Relaxed structures: BaCuP2O7

In BaCuP2O7, one Ba atom in 4 was replaced by K, Sr or Lu. All runs used one cell of 44 atoms, in which the atoms and the lattice relaxed.

BaCuP2O7 (P-1), spin-polarized, relaxed in r2SCAN:
{"group": "P-1", "cell": {"a": 5.225, "b": 7.428, "c": 7.598, "alpha": 103.07, "beta": 91.45, "gamma": 95.78}, "sites": [["Ba", "2i", 0.1935, 0.2766, 0.4269], ["Cu", "2i", 0.1797, 0.1442, 0.9019], ["O", "2i", 0.0881, 0.888, 0.2948], ["O", "2i", 0.0914, 0.8328, 0.9163], ["O", "2i", 0.2174, 0.5238, 0.7497], ["O", "2i", 0.2742, 0.6206, 0.0895], ["O", "2i", 0.2994, 0.6563, 0.4273], ["O", "2i", 0.4271, 0.1191, 0.7112], ["O", "2i", 0.4364, 0.2193, 0.1015], ["P", "2i", 0.2886, 0.6886, 0.9018], ["P", "2i", 0.3114, 0.7661, 0.2828]]}

K substituting for Ba in BaCuP2O7 (P-1), 1 in 4, spin-polarized, relaxed in r2SCAN:
44
Lattice="-4.4141 -7.3411 0.0345 5.0524 -1.7892 7.4187 -5.2976 -1.7152 7.4585" pbc="T T T"
Cu -0.811 -1.224 0.766
O 0.488 -1.377 2.192
K -3.643 -6.076 3.178
O -3.436 -3.202 3.209
O -1.061 -5.875 4.26
Ba -0.907 -3.083 4.272
O -5.063 -7.796 5.332
P -1.118 -6.901 5.35
O -2.382 -7.761 5.351
O -7.584 -7.697 5.375
P -6.284 -6.863 5.379
O -3.769 -4.783 5.607
O 1.461 -4.845 5.595
Cu -3.716 -7.831 6.723
P 1.636 -3.894 6.727
O -2.197 -3.157 6.741
O 2.99 -3.172 6.723
O -6.223 -6.095 6.794
O -1.064 -6.125 6.761
P -3.559 -3.869 6.757
O 0.473 -2.876 6.826
O -4.695 -2.819 6.889
O 0.046 -7.976 8.036
O -5.128 -7.963 8.072
O -3.604 -4.714 8.134
O 1.579 -4.726 8.113
O -7.642 -7.653 8.17
O -2.46 -7.693 8.162
P -1.109 -6.95 8.151
P -6.29 -6.935 8.176
Cu -0.952 -3.015 8.181
O -6.091 -5.994 9.31
O -0.964 -5.986 9.269
P 1.628 -3.969 9.532
P -3.55 -3.965 9.564
O -2.264 -3.133 9.586
O 0.375 -3.069 9.596
O 2.9 -3.113 9.557
Ba -3.786 -7.8 10.623
O -3.549 -5.02 10.642
O -1.249 -7.628 11.705
Ba -0.932 -4.888 11.724
O -5.154 -9.525 12.765
Cu -3.844 -9.563 14.18

K substituting for Ba in BaCuP2O7 (P-1), 1 in 4, spin-polarized, relaxed in PBEsol:
44
Lattice="-4.4091 -7.4024 0.0606 5.0042 -1.8053 7.3554 -5.3174 -1.7406 7.4404" pbc="T T T"
Cu -0.799 -1.237 0.76
O 0.486 -1.414 2.19
K -3.674 -6.142 3.18
O -3.416 -3.204 3.232
O -1.105 -5.92 4.24
Ba -0.89 -3.111 4.245
O -5.098 -7.87 5.324
O -2.444 -7.807 5.34
P -1.162 -6.957 5.332
O -7.63 -7.746 5.373
P -6.317 -6.919 5.383
O 1.378 -4.858 5.529
O -3.84 -4.793 5.548
O 2.971 -3.223 6.647
Cu -3.757 -7.897 6.716
O -1.093 -6.177 6.748
P -3.586 -3.905 6.719
P 1.594 -3.919 6.675
O -2.199 -3.221 6.684
O -6.24 -6.148 6.804
O 0.445 -2.872 6.792
O -4.702 -2.825 6.885
O -0.013 -8.084 7.993
O -5.164 -8.068 8.051
P -1.144 -7.024 8.132
O -3.63 -4.781 8.084
O 1.536 -4.765 8.06
Cu -0.977 -3.043 8.133
O -7.684 -7.706 8.189
O -2.525 -7.73 8.163
P -6.312 -7.012 8.178
O -6.073 -6.089 9.331
O -0.959 -6.069 9.264
P -3.565 -4.033 9.521
P 1.596 -3.99 9.477
O -2.272 -3.195 9.538
O 0.341 -3.078 9.548
O 2.883 -3.141 9.493
Ba -3.861 -7.873 10.603
O -3.555 -5.093 10.605
O -1.331 -7.687 11.645
Ba -0.955 -4.951 11.658
O -5.225 -9.628 12.706
Cu -3.921 -9.661 14.124

Sr substituting for Ba in BaCuP2O7 (P-1), 1 in 4, spin-polarized, relaxed in r2SCAN:
44
Lattice="-4.478 -7.2915 0.0327 5.0846 -1.7538 7.3009 -5.3563 -1.7133 7.3467" pbc="T T T"
Cu -0.842 -1.206 0.752
O 0.526 -1.21 2.18
O -3.478 -3.374 3.128
Sr -3.696 -6.009 3.202
O -1.2 -5.806 4.138
Ba -0.894 -3.025 4.215
O -7.643 -7.652 5.237
O -5.095 -7.709 5.174
O -2.441 -7.7 5.188
P -1.171 -6.85 5.227
P -6.353 -6.829 5.257
O -3.826 -4.815 5.519
O 1.422 -4.811 5.461
Cu -3.767 -7.82 6.618
O -1.122 -6.094 6.644
P 1.624 -3.867 6.596
P -3.615 -3.835 6.625
O 2.982 -3.162 6.593
O -2.247 -3.149 6.597
O -6.313 -6.081 6.68
O -4.755 -2.79 6.715
O 0.471 -2.844 6.714
O -5.235 -7.948 7.965
O 0.031 -7.878 8.022
O 1.566 -4.727 7.959
O -3.682 -4.624 8.034
O -2.492 -7.647 8.069
P -6.358 -6.889 8.085
P -1.16 -6.889 8.055
Cu -0.976 -2.987 8.064
O -7.739 -7.549 8.172
O -1.027 -5.875 9.135
O -6.087 -5.91 9.172
P 1.624 -4.024 9.401
P -3.604 -3.857 9.449
O 2.906 -3.192 9.468
O -2.303 -3.056 9.48
O 0.379 -3.126 9.511
Ba -3.853 -7.755 10.448
O -3.639 -4.912 10.523
O -1.231 -7.541 11.466
Ba -1.036 -4.748 11.536
O -5.247 -9.415 12.513
Cu -3.897 -9.504 13.98

Sr substituting for Ba in BaCuP2O7 (P-1), 1 in 4, spin-polarized, relaxed in PBEsol:
44
Lattice="-4.4683 -7.3443 0.0635 5.0288 -1.7701 7.2323 -5.3753 -1.738 7.3299" pbc="T T T"
Cu -0.829 -1.216 0.742
O -2.14 -1.462 2.167
O 0.53 -1.214 2.172
O -3.448 -3.392 3.15
Sr -3.734 -6.034 3.206
O -1.258 -5.842 4.117
Ba -0.877 -3.047 4.19
O -5.131 -7.776 5.166
O -7.691 -7.696 5.245
O -2.506 -7.743 5.174
P -1.223 -6.896 5.208
P -6.386 -6.879 5.264
O 1.325 -4.828 5.392
O -3.894 -4.84 5.472
P 1.578 -3.897 6.538
O -2.249 -3.214 6.539
O 2.961 -3.221 6.506
Cu -3.808 -7.882 6.611
O -1.159 -6.138 6.632
P -3.64 -3.872 6.59
O -6.333 -6.127 6.694
O -4.762 -2.797 6.7
O 0.446 -2.841 6.681
O -5.276 -8.049 7.944
O 1.522 -4.773 7.898
O -0.026 -7.984 7.971
P -1.196 -6.957 8.036
O -3.709 -4.677 7.996
Cu -1.001 -3.016 8.016
O -2.558 -7.678 8.075
P -6.38 -6.961 8.089
O -7.783 -7.594 8.193
O -1.001 -5.963 9.135
O -6.066 -6.005 9.197
P 1.592 -4.058 9.342
P -3.621 -3.9 9.413
O -2.304 -3.107 9.44
O 0.346 -3.148 9.465
Ba -3.933 -7.828 10.423
O -3.652 -4.959 10.496
O -1.325 -7.598 11.402
Ba -1.063 -4.786 11.466
O -5.317 -9.499 12.457
Cu -3.975 -9.59 13.924

Lu substituting for Ba in BaCuP2O7 (P-1), 1 in 4, spin-polarized, relaxed in r2SCAN:
44
Lattice="-4.5107 -7.842 0.2089 5.0116 -1.9766 7.1499 -5.2957 -2.0532 7.1758" pbc="T T T"
Cu -0.943 -1.063 0.802
O -2.125 -2.02 2.171
O -3.954 -8.422 2.368
O -3.509 -4.022 2.859
Lu -3.782 -6.227 3.131
O -5.747 -6.746 4.179
Ba -0.947 -3.577 4.183
O -1.856 -6.458 4.272
O -7.505 -8.254 5.193
O -5.048 -8.883 5.281
O -2.286 -8.712 5.317
P -6.065 -7.756 5.281
P -1.383 -7.494 5.287
O -4.102 -4.878 5.362
P 1.609 -4.34 6.367
P -3.797 -3.896 6.456
O 2.948 -3.635 6.453
O -2.35 -3.406 6.451
O -4.8 -2.717 6.474
Cu -3.664 -8.984 6.648
O 0.447 -3.353 6.564
O -5.963 -7.034 6.727
O -1.474 -6.773 6.741
O 1.525 -5.339 7.628
O -4.008 -4.586 7.909
Cu -1.014 -3.405 7.891
O -5.147 -9.042 8.002
O -2.247 -8.814 8.024
P -6.103 -7.835 8.137
P -1.337 -7.581 8.135
O 0.13 -8.044 8.248
O -7.571 -8.254 8.292
P 1.586 -4.759 9.127
O -5.614 -6.951 9.233
O -1.724 -6.679 9.259
P -3.739 -3.822 9.317
O 0.369 -3.849 9.323
O -2.297 -3.313 9.314
Ba -3.652 -8.846 10.332
O -3.949 -4.835 10.39
Ba -1.294 -5.019 11.286
O -5.226 -9.981 12.293
O -3.872 -7.189 12.292
Cu -3.837 -10.331 13.845

Lu substituting for Ba in BaCuP2O7 (P-1), 1 in 4, spin-polarized, relaxed in PBEsol:
44
Lattice="-4.4803 -7.9902 0.3035 4.9567 -2.0901 7.0744 -5.2933 -2.1604 7.142" pbc="T T T"
Cu -0.951 -1.073 0.797
O -2.093 -2.073 2.167
O -3.959 -8.541 2.41
O -3.438 -4.109 2.856
Lu -3.818 -6.286 3.26
Ba -0.914 -3.67 4.137
O -5.723 -6.991 4.252
O -1.922 -6.618 4.363
O -5.043 -9.166 5.337
O -7.501 -8.467 5.287
O -4.188 -4.986 5.266
O -2.278 -8.928 5.365
P -6.036 -8.006 5.357
P -1.415 -7.669 5.356
P 1.585 -4.478 6.299
O -2.364 -3.577 6.35
P -3.836 -4.004 6.368
O 2.936 -3.772 6.378
O -4.811 -2.794 6.392
O 0.427 -3.48 6.518
Cu -3.65 -9.256 6.689
O -5.883 -7.283 6.805
O -1.538 -6.976 6.83
O 1.505 -5.516 7.536
O -4.065 -4.702 7.822
Cu -1.04 -3.549 7.816
O -5.128 -9.361 8.038
O -2.233 -9.101 8.059
P -6.053 -8.123 8.198
P -1.353 -7.837 8.19
O -7.541 -8.489 8.348
O 0.138 -8.257 8.263
P 1.562 -4.947 9.052
P -3.783 -3.916 9.229
O -2.323 -3.431 9.227
O -5.514 -7.28 9.316
O 0.323 -4.057 9.264
O -1.733 -6.993 9.372
O -3.991 -4.944 10.301
Ba -3.631 -9.171 10.351
Ba -1.388 -5.122 11.188
O -3.903 -7.397 12.159
O -5.234 -10.22 12.316
Cu -3.861 -10.646 13.852
